Relaxed structures: Sr2HfRuO6

Biaxial strain was applied to Sr2HfRuO6 in the (001) plane. Positive strain is tensile. Indices refer to the conventional cell of the ordered crystal (P4/mbm). The atoms and the rest of the lattice relaxed, so that the only stress is the imposed one.

Sr2HfRuO6 (P4/mbm), relaxed in r2SCAN (VASP):
{"group": "P4/mbm", "cell": {"a": 5.593, "c": 8.154}, "sites": [["Hf", "2a", 0, 0, 0], ["O", "4e", 0, 0, 0.2529], ["O", "4g", 0.186, 0.686, 0], ["O", "4h", 0.2396, 0.2604, 0.5], ["Ru", "2b", 0, 0, 0.5], ["Sr", "4f", 0, 0.5, 0.2602]]}

Sr2HfRuO6 (P4/mbm), -2% biaxial strain in the (001) plane, relaxed in r2SCAN (VASP):
{"group": "P4/mbm", "cell": {"a": 5.481, "c": 8.251}, "sites": [["Hf", "2a", 0, 0, 0], ["O", "4e", 0, 0, 0.2527], ["O", "4g", 0.1789, 0.6789, 0], ["O", "4h", 0.235, 0.265, 0.5], ["Ru", "2b", 0, 0, 0.5], ["Sr", "4f", 0, 0.5, 0.2603]]}

Sr2HfRuO6 (P4/mbm), -2% biaxial strain in the (001) plane, relaxed in LDA (VASP):
{"group": "P4/mbm", "cell": {"a": 5.402, "c": 8.138}, "sites": [["Hf", "2a", 0, 0, 0], ["O", "4e", 0, 0, 0.2534], ["O", "4g", 0.1732, 0.6732, 0], ["O", "4h", 0.2311, 0.2689, 0.5], ["Ru", "2b", 0, 0, 0.5], ["Sr", "4f", 0, 0.5, 0.261]]}

Sr2HfRuO6 (P4/mbm), -1% biaxial strain in the (001) plane, relaxed in r2SCAN (VASP):
{"group": "P4/mbm", "cell": {"a": 5.537, "c": 8.201}, "sites": [["Hf", "2a", 0, 0, 0], ["O", "4e", 0, 0, 0.2527], ["O", "4g", 0.1824, 0.6824, 0], ["O", "4h", 0.2383, 0.2617, 0.5], ["Ru", "2b", 0, 0, 0.5], ["Sr", "4f", 0, 0.5, 0.2603]]}

Sr2HfRuO6 (P4/mbm), -1% biaxial strain in the (001) plane, relaxed in LDA (VASP):
{"group": "P4/mbm", "cell": {"a": 5.457, "c": 8.092}, "sites": [["Hf", "2a", 0, 0, 0], ["O", "4e", 0, 0, 0.2534], ["O", "4g", 0.1765, 0.6765, 0], ["O", "4h", 0.2354, 0.2646, 0.5], ["Ru", "2b", 0, 0, 0.5], ["Sr", "4f", 0, 0.5, 0.261]]}

Sr2HfRuO6 (P4/mbm), +1% biaxial strain in the (001) plane, relaxed in r2SCAN (VASP):
{"group": "P4/mbm", "cell": {"a": 5.649, "c": 8.108}, "sites": [["Hf", "2a", 0, 0, 0], ["O", "4e", 0, 0, 0.2531], ["O", "4g", 0.1899, 0.6899, 0], ["O", "4h", 0.2397, 0.2603, 0.5], ["Ru", "2b", 0, 0, 0.5], ["Sr", "4f", 0, 0.5, 0.2603]]}

Sr2HfRuO6 (P4/mbm), +1% biaxial strain in the (001) plane, relaxed in LDA (VASP):
{"group": "P4/mbm", "cell": {"a": 5.568, "c": 8.007}, "sites": [["Hf", "2a", 0, 0, 0], ["O", "4e", 0, 0, 0.2537], ["O", "4g", 0.1836, 0.6836, 0], ["O", "4h", 0.2356, 0.2644, 0.5], ["Ru", "2b", 0, 0, 0.5], ["Sr", "4f", 0, 0.5, 0.2607]]}

Sr2HfRuO6 (P4/mbm), +2% biaxial strain in the (001) plane, relaxed in r2SCAN (VASP):
{"group": "P4/mbm", "cell": {"a": 5.705, "c": 8.063}, "sites": [["Hf", "2a", 0, 0, 0], ["O", "4e", 0, 0, 0.2533], ["O", "4g", 0.194, 0.6939, 0], ["O", "4h", 0.239, 0.261, 0.5], ["Ru", "2b", 0, 0, 0.5], ["Sr", "4f", 0, 0.5, 0.2604]]}

Sr2HfRuO6 (P4/mbm), +2% biaxial strain in the (001) plane, relaxed in LDA (VASP):
{"group": "P4/mbm", "cell": {"a": 5.623, "c": 7.966}, "sites": [["Hf", "2a", 0, 0, 0], ["O", "4e", 0, 0, 0.2538], ["O", "4g", 0.1874, 0.6874, 0], ["O", "4h", 0.235, 0.265, 0.5], ["Ru", "2b", 0, 0, 0.5], ["Sr", "4f", 0, 0.5, 0.2606]]}

Sr2HfRuO6 (P4/mbm), +2% biaxial strain in the (001) plane, other dimensions held, relaxed in r2SCAN (VASP):
{"group": "P4/mbm", "cell": {"a": 5.705, "c": 8.154}, "sites": [["Hf", "2a", 0, 0, 0], ["O", "4e", 0, 0, 0.2531], ["O", "4g", 0.1939, 0.6939, 0], ["O", "4h", 0.2377, 0.2623, 0.5], ["Ru", "2b", 0, 0, 0.5], ["Sr", "4f", 0, 0.5, 0.2599]]}

Sr2HfRuO6 (P4/mbm), +2% biaxial strain in the (001) plane, other dimensions held, relaxed in LDA (VASP):
{"group": "P4/mbm", "cell": {"a": 5.623, "c": 8.049}, "sites": [["Hf", "2a", 0, 0, 0], ["O", "4e", 0, 0, 0.2537], ["O", "4g", 0.1871, 0.6871, 0], ["O", "4h", 0.2345, 0.2655, 0.5], ["Ru", "2b", 0, 0, 0.5], ["Sr", "4f", 0, 0.5, 0.2602]]}
